Relaxed structures: Pt2PdNiSi4

Biaxial strain was applied to Pt2PdNiSi4 in the (100) plane. Positive strain is tensile. Indices refer to the conventional cell of the ordered crystal (Pm). The atoms and the rest of the lattice relaxed, so that the only stress is the imposed one.

Pt2PdNiSi4 (Pm), relaxed in PBE (VASP):
{"group": "Pm", "cell": {"a": 5.491, "b": 3.543, "c": 5.972, "beta": 90.11}, "sites": [["Ni", "1b", 0.9981, 0.5, 0.1954], ["Pd", "1a", 0.0025, 0, 0.8173], ["Pt", "1a", 0.4993, 0, 0.6947], ["Pt", "1b", 0.4962, 0.5, 0.3023], ["Si", "1a", 0.1681, 0, 0.4084], ["Si", "1a", 0.6897, 0, 0.089], ["Si", "1b", 0.3162, 0.5, 0.9247], ["Si", "1b", 0.83, 0.5, 0.5682]]}

Pt2PdNiSi4 (Pm), -2.4% biaxial strain in the (100) plane, relaxed in PBE (VASP):
{"group": "Pm", "cell": {"a": 5.636, "b": 3.458, "c": 5.828, "beta": 90.13}, "sites": [["Ni", "1b", 0.9974, 0.5, 0.1927], ["Pd", "1a", 0.0041, 0, 0.8187], ["Pt", "1a", 0.5001, 0, 0.6961], ["Pt", "1b", 0.4952, 0.5, 0.3048], ["Si", "1a", 0.1678, 0, 0.4081], ["Si", "1a", 0.6891, 0, 0.0866], ["Si", "1b", 0.3156, 0.5, 0.9268], ["Si", "1b", 0.8306, 0.5, 0.566]]}

Pt2PdNiSi4 (Pm), -1.2% biaxial strain in the (100) plane, relaxed in PBE (VASP):
{"group": "Pm", "cell": {"a": 5.556, "b": 3.501, "c": 5.9, "beta": 90.13}, "sites": [["Ni", "1b", 0.9976, 0.5, 0.194], ["Pd", "1a", 0.0034, 0, 0.8182], ["Pt", "1a", 0.4997, 0, 0.6952], ["Pt", "1b", 0.4958, 0.5, 0.3037], ["Si", "1a", 0.1677, 0, 0.4083], ["Si", "1a", 0.689, 0, 0.0877], ["Si", "1b", 0.3162, 0.5, 0.9257], ["Si", "1b", 0.8307, 0.5, 0.5672]]}

Pt2PdNiSi4 (Pm), +1.2% biaxial strain in the (100) plane, relaxed in PBE (VASP):
{"group": "Pm", "cell": {"a": 5.441, "b": 3.586, "c": 6.043, "beta": 90.07}, "sites": [["Ni", "1b", 0.9987, 0.5, 0.1969], ["Pd", "1a", 0.0016, 0, 0.8164], ["Pt", "1a", 0.4988, 0, 0.6944], ["Pt", "1b", 0.4966, 0.5, 0.3006], ["Si", "1a", 0.1689, 0, 0.4086], ["Si", "1a", 0.6912, 0, 0.0904], ["Si", "1b", 0.3158, 0.5, 0.9237], ["Si", "1b", 0.8284, 0.5, 0.569]]}

Pt2PdNiSi4 (Pm), +2.4% biaxial strain in the (100) plane, relaxed in PBE (VASP):
{"group": "Pm", "cell": {"a": 5.392, "b": 3.628, "c": 6.115, "beta": 90.0}, "sites": [["Ni", "1b", 0.9993, 0.5, 0.1988], ["Pd", "1a", 0.0008, 0, 0.8153], ["Pt", "1a", 0.4983, 0, 0.6941], ["Pt", "1b", 0.4969, 0.5, 0.2984], ["Si", "1a", 0.1699, 0, 0.4087], ["Si", "1a", 0.6934, 0, 0.0922], ["Si", "1b", 0.3151, 0.5, 0.9227], ["Si", "1b", 0.8264, 0.5, 0.5698]]}

Pt2PdNiSi4 (Pm), +2.4% biaxial strain in the (100) plane, other dimensions held, relaxed in PBE (VASP):
{"group": "Pm", "cell": {"a": 5.492, "b": 3.628, "c": 6.115, "beta": 90.12}, "sites": [["Ni", "1b", 0.0016, 0.5, 0.1997], ["Pd", "1a", 0.9992, 0, 0.8149], ["Pt", "1a", 0.4963, 0, 0.6955], ["Pt", "1b", 0.499, 0.5, 0.298], ["Si", "1a", 0.1723, 0, 0.4092], ["Si", "1a", 0.6923, 0, 0.0904], ["Si", "1b", 0.3141, 0.5, 0.9231], ["Si", "1b", 0.8254, 0.5, 0.5692]]}
